CuCNO (P63mc)

CuCNO was modelled from CuCNS (P63mc) by replacing S by O.

Method
Structure relaxed by r2SCAN in the program VASP. Also run on that structure: the hybrid HSE06 (VASP). Relaxed separately: PBEsol (VASP).

Computing times, on virtual CPUs of a shared Intel Xeon server
Method | k-points | One run
r2SCAN (VASP) | 9×9×3 | 2.8 min on 1 CPU
PBEsol (VASP) | 9×9×3 | 35 s on 1 CPU
SCAN+rVV10 (VASP) | 9×9×3 | 4.5 min on 1 CPU
TPSSh (VASP) | 5×5×2 | 2.6 min on 4 CPUs
HSE06 (VASP) | 5×5×2 | 3.1 min on 4 CPUs
RPA@r2SCAN (VASP) | n/a | 30 min on 16 CPUs
HSE06+BSE (VASP) | 9×9×3 | 9.4 min on 16 CPUs
One run is the wall time to compute the 8-atom cell from scratch, at fixed geometry with those k-points, plus any analysis of its bands, orbitals and charges, which differs between methods. The time of a method with +BSE in its name includes its semilocal bands and screening, but not the run whose gap it borrows. The RPA's time for a cell covers about twenty starts of its program, on the primitive cell and several k-meshes, which count as one run.

A machine-learned potential finds that this structure, once disturbed, distorts and gains at least 95 meV per atom. The formation energy's elemental references include diamond-cubic C. Optical values are for the mean permittivity over polarisations, from direct transitions, broadened by 0.1 eV or more, and lack excitons, local fields and phonons. They have a k-mesh of their own (16×16×6), which can leave them a few per cent off. For HSE06 they come from the transitions of r2SCAN, all moved by the difference between the direct gaps, which can jump by a few tenths of an eV where that gap changes its k-point or its bands. The onset of absorption is not the band gap. In tests on known crystals, it was typically 23% too low in PBEsol and 8% too low in r2SCAN, but 9% too high with the hybrid HSE06. In tests on transparent crystals, the index at 589 nm was typically 11% too high in PBEsol and 6% too high in r2SCAN, and 3 or 4% off with the hybrid HSE06.

Structure
data_CuCNO
_symmetry_space_group_name_H-M 'P63mc'
_symmetry_Int_Tables_number 186
_cell_length_a 3.2
_cell_length_b 3.2
_cell_length_c 10.965
_cell_angle_alpha 90
_cell_angle_beta 90
_cell_angle_gamma 120
loop_
_atom_site_label
_atom_site_fract_x
_atom_site_fract_y
_atom_site_fract_z
C1 0.3333 0.6667 0.2872
N1 0.3333 0.6667 0.1808
O1 0.3333 0.6667 0.4016
Cu1 0.3333 0.6667 0.0155

Stability
At 0 K, PBEsol finds it unstable, with imaginary vibration at the zone centre (down to 86i cm⁻¹). The RPA's numerical error is about 5 meV per atom in a crystal with a clear gap and 15 in one without, or at times three times that, so it doesn't resolve smaller differences. In RPA@r2SCAN (VASP), at the r2SCAN geometry, this crystal's formation energy from the elements is −0.144 eV/atom.

Properties
Band gap (eV): r2SCAN gives 1.70, HSE06 gives 3.29, PBEsol gives 1.35
Formation energy (eV/atom): r2SCAN gives −0.191, PBEsol gives −0.115
Volume per atom (Å³): r2SCAN gives 12.16, PBEsol gives 11.91
Onset of strong absorption (10 per μm), in eV: r2SCAN gives 3.40, HSE06 gives 4.88, PBEsol gives 3.05
Reflectance at 589 nm (%): r2SCAN gives 13.4, HSE06 gives 10.1, PBEsol gives 16.5
Refractive index at 589 nm: r2SCAN gives 2.16, HSE06 gives 1.93, PBEsol gives 2.37

In r2SCAN the gap is nearly direct; the valence edge is mainly Cu d; the conduction edge is mainly Cu s, Cu d and O s. The machine-learned potential SevenNet-0 disagrees on the volume per atom, giving 13.33 Å³. Excitons were added by the Bethe-Salpeter equation (HSE06+BSE, in VASP), on r2SCAN bands moved rigidly to the gap of HSE06. In tests, such excitons' binding energies lay 10 to 90% above those of published calculations. The ions are held still. In a polar crystal their screening weakens the real binding, at times severalfold if it is well under 1 eV. The equation's k-mesh and limited bands can put its refractive index 5% off, or 10% near the absorption edge. HSE06's gap is often 1 to 3 eV too narrow in a wide-gap crystal, and about 1 eV in a thin film, which puts the excitons too low by as much, and an index up to 15% too high. In HSE06+BSE, the lowest direct exciton's binding energy is 0.63 eV and the mean refractive index at 589 nm is 2.09. The binding energy counts from the smallest direct gap, and that exciton is dark or weak.